Tetragonal HfNiGe2 from first principles

The starting structure is a calculated one from the Alexandria database (agm005760258).

PBEsol: plane-wave DFT, gave the structure
HSE06: hybrid DFT, at the PBEsol geometry
HISS+SOC: hybrid DFT, at the PBEsol geometry
MACE-MPA-0: machine-learned potential, relaxed for itself

Computing times, on virtual CPUs of a shared AMD EPYC server
Method | k-points | One run
PBEsol | 9×9×4 | 37 s on 1 CPU
r2SCAN | 9×9×4 | 29 s on 1 CPU
HSE06 | 9×9×4 | 52 s on 8 CPUs
HISS+SOC | 9×9×4 | 5 min on 16 CPUs
MACE-MPA-0 | n/a | under 1 s on 1 CPU
One run is the wall time to compute the 8-atom cell from scratch, at fixed geometry with those k-points, plus any analysis of its bands, orbitals and charges, which differs between methods.

The properties listed below are for a state with no moment on Ni. HSE06 tends to make a metal's bands too wide and its moments too large, so a GGA is often nearer to measurement. HISS+SOC tends to make a metal's bands too wide and its moments too large, so a GGA is often nearer to measurement. HISS is a doubly range-separated hybrid on PBE, with exact exchange only at middle range. The density of states is a broadened average over interpolated bands, and can be 20% or more from the value at the Fermi level itself.

Property | Method and value
Formation energy (eV/atom) | PBEsol gives −0.589, MACE-MPA-0 gives −0.529
Volume per atom (Å³) | PBEsol gives 15.48, MACE-MPA-0 gives 16.09
Bulk modulus (GPa) | PBEsol gives 139, MACE-MPA-0 gives 123
Density of states at E_F (states/eV per atom) | PBEsol gives 0.59, HSE06 gives 0.39, HISS+SOC gives 0.36
Shear modulus (GPa) | PBEsol gives 76, MACE-MPA-0 gives 69
Debye temperature from elasticity (K) | PBEsol gives 362, MACE-MPA-0 gives 348
Highest phonon at Γ (cm⁻¹) | PBEsol gives 267, MACE-MPA-0 gives 242

It has no band gap in PBEsol, and the states at the Fermi level are mainly Ni d and Hf d. It has none in HSE06 or HISS+SOC either.

At 0 K, PBEsol finds no imaginary vibration at the zone centre.

The crystal is tetragonal, P4/nmm (No. 129, origin choice 1), with a = 3.782 Å, c = 8.660 Å. Its sites are Ni 2a (0, 0, 0); Ge 2b (0, 0, 1/2), 2c (0, 1/2, 0.166); Hf 2c (1/2, 0, 0.252).